Tetragonal YHfZn2 from first principles

The starting structure is a calculated one from the Alexandria database (agm001123316).

Method
Our DFT code relaxed the cell in r2SCAN, with our DFT code's soft PAW datasets, plane waves to 500 eV, Gaussian smearing of 0.1 eV. A copy was also relaxed with PBEsol (our DFT code).

Computing times, on virtual CPUs of a shared AMD EPYC server
Method | k-points | One run
r2SCAN (our DFT code) | 11×11×6 | 38 s on 1 CPU
r2SCAN (VASP) | 11×11×6 | not given
PBEsol (our DFT code) | 11×11×6 | 22 s on 1 CPU
r2SCAN+SOC (our DFT code) | 11×11×6 | 58 s on 1 CPU
MS-B86bl (VASP) | 11×11×6 | not given
HSE06 (our DFT code) | 9×9×5 | 34 s on 4 CPUs
One run is the wall time to compute the 4-atom cell from scratch, at fixed geometry with those k-points, plus any analysis of its bands, orbitals and charges, which differs between methods.

The plasma energy is the unscreened one, from the bands' slopes on the Fermi surface, which was sampled on a fine grid of its own, and not on the k-mesh. It is not the plasmon's energy, which is shifted by transitions between bands. Among metals that have been measured, Drude fits to optical data mostly come within 10% of such values for simple and noble metals. They are up to about 40% lower for transition metals and their compounds, and lower still for strongly correlated ones. The mean over directions is a root mean square, and can be far from the value in any one direction: here the values in the basal plane and along c differ by a factor of up to 1.9. Spin-orbit coupling can matter with Hf: in tests on metals with 5d elements, it lowered the plasma energy by 5% typically and 17% at most. The product ρλ of resistivity and mean free path follows from the Fermi surface alone, which was sampled on a fine grid of its own, and not on the k-mesh. It assumes one mean free path λ for all electrons, and gives neither ρ nor λ by itself. The smaller it is, the less resistivity a thin film's or wire's surfaces add. As a guide to real films it is rough: among metals that have been measured, fits to resistivity against thickness match it for some, and are larger for most, at times tenfold. The mean over directions is a harmonic one, and can be far from the value in any one direction: here the values in the basal plane and along c differ by a factor of up to 4.0. Spin-orbit coupling can matter with Hf: in tests on W and Pt, it raised ρλ by 10 to 25%.

Structure
The crystal is tetragonal (P4/mmm). Its primitive cell in extended XYZ format, in Å:
4
Lattice="3.3933 0 0 0 3.3933 0 0 0 6.9085" pbc="T T T"
Zn 1.697 1.697 1.924
Zn 1.697 1.697 4.984
Y 0 0 0
Hf 0 0 3.454

Stability
At 0 K, PBEsol finds no imaginary vibration in a supercell of 128 atoms.

Properties
Property | Method and value
Formation energy (eV/atom) | r2SCAN gives −0.284, PBEsol gives −0.256
Volume per atom (Å³) | r2SCAN gives 19.89, PBEsol gives 19.35
Drude plasma energy (mean over directions), in eV | r2SCAN gives 3.28, PBEsol gives 3.07
Resistivity times mean free path, ρλ (mean over directions), in 10⁻¹⁶ Ω m² | r2SCAN gives 17.9, PBEsol gives 17.4

It has no band gap in r2SCAN, and the states at the Fermi level are mainly Y d and Hf d. It has none in HSE06 either.